Relaxed structures: GeIn2Te4

In a sheet of GeIn2Te4, one Te atom in 16 (3-fold site) was replaced by As or I. All runs used one cell of 28 atoms, in which the atoms and the in-plane lattice relaxed.

As substituting for Te (3-fold site) in a sheet of GeIn2Te4, 1 in 16, relaxed in r2SCAN (VASP):
28
Lattice="8.4477 0 0 -4.2238 7.3159 0 0 0 23.3492" pbc="T T F"
Te 4.224 0.061 6.288
Te 2.165 3.627 6.288
Te 6.283 3.627 6.288
As 0 0 6.866
In 0 2.489 7.751
In -2.069 6.072 7.751
In 2.069 6.072 7.751
In 4.224 2.439 7.875
Te 0 4.877 9.741
Te 2.181 1.259 10.074
Te 6.266 1.259 10.074
Te 4.224 4.797 10.074
Ge 0 0 11.674
Ge 4.224 0.124 11.687
Ge 2.219 3.596 11.687
Ge 6.229 3.596 11.687
Te 4.224 2.439 13.346
Te 0 2.393 13.445
Te -2.152 6.12 13.445
Te 2.152 6.12 13.445
In 0 4.877 15.384
In 2.015 1.163 15.485
In 6.433 1.163 15.485
In 4.224 4.989 15.485
Te 4.224 0.008 16.89
Te 2.119 3.654 16.89
Te 6.329 3.654 16.89
Te 0 0 17.142

As substituting for Te (3-fold site) in a sheet of GeIn2Te4, 1 in 16, relaxed in PBEsol (GPAW):
28
Lattice="8.323 0 0 -4.1615 7.2079 0 0 0 23.3492" pbc="T T F"
Te 4.161 0.028 6.402
Te 2.105 3.59 6.402
Te 6.218 3.59 6.402
As 0 0 6.861
In 0 2.415 7.89
In 4.161 2.403 7.942
In -2.07 6 7.89
In 2.07 6 7.89
Te 0 4.805 9.9
Te 2.131 1.23 10.071
Te 6.192 1.23 10.071
Te 4.161 4.747 10.071
Ge 0 0 11.641
Ge 4.161 0.059 11.685
Ge 2.131 3.575 11.685
Ge 6.192 3.575 11.685
Te 4.161 2.403 13.349
Te 0 2.381 13.361
Te -2.1 6.018 13.361
Te 2.1 6.018 13.361
In 0 4.805 15.315
In 2.033 1.174 15.384
In 6.29 1.174 15.384
In 4.161 4.861 15.384
Te -2.079 3.605 16.842
Te 2.079 3.605 16.842
Te 0 7.206 16.842
Te 0 0 16.978

I substituting for Te (3-fold site) in a sheet of GeIn2Te4, 1 in 16, relaxed in r2SCAN (VASP):
28
Lattice="8.5369 0 0 -4.2684 7.3932 0 0 0 23.3492" pbc="T T F"
I 0 0 6.399
Te -2.121 3.704 6.505
Te 2.121 3.704 6.505
Te 0 7.378 6.505
In 4.268 2.464 7.969
In 0 2.577 8.111
In -2.036 6.105 8.111
In 2.036 6.105 8.111
Te 2.107 1.216 9.939
Te 6.43 1.216 9.939
Te 4.268 4.96 9.939
Te 0 4.929 10.056
Ge 0 0 11.644
Ge 4.268 0.01 11.711
Ge 2.143 3.691 11.711
Ge 6.394 3.691 11.711
Te 0 2.472 13.312
Te 4.268 2.464 13.319
Te -2.128 6.157 13.312
Te 2.128 6.157 13.312
In 0 4.929 15.344
In 2.132 1.231 15.371
In 6.405 1.231 15.371
In 4.268 4.931 15.371
Te 0 0 16.833
Te -2.13 3.699 16.826
Te 2.13 3.699 16.826
Te 0 7.388 16.826

I substituting for Te (3-fold site) in a sheet of GeIn2Te4, 1 in 16, relaxed in PBEsol (GPAW):
28
Lattice="8.4219 0 0 -4.211 7.2936 0 0 0 23.3492" pbc="T T F"
I 0 0 6.465
Te -2.1 3.65 6.56
Te 2.1 3.65 6.56
Te 0 7.287 6.56
In 4.211 2.431 8.053
In 0 2.543 8.16
In -2.008 6.022 8.16
In 2.008 6.022 8.16
Te 2.084 1.203 9.983
Te 6.338 1.203 9.983
Te 4.211 4.887 9.983
Te 0 4.862 10.099
Ge 0 0 11.662
Ge 4.211 0.02 11.695
Ge 2.123 3.637 11.695
Ge 6.299 3.637 11.695
Te 0 2.435 13.287
Te 4.211 2.431 13.299
Te -2.102 6.076 13.287
Te 2.102 6.076 13.287
In 2.1 1.212 15.297
In 6.322 1.212 15.297
In 0 4.862 15.287
In 4.211 4.869 15.297
Te 0 0 16.777
Te 4.211 -0.001 16.767
Te -2.105 3.647 16.767
Te 2.105 3.647 16.767
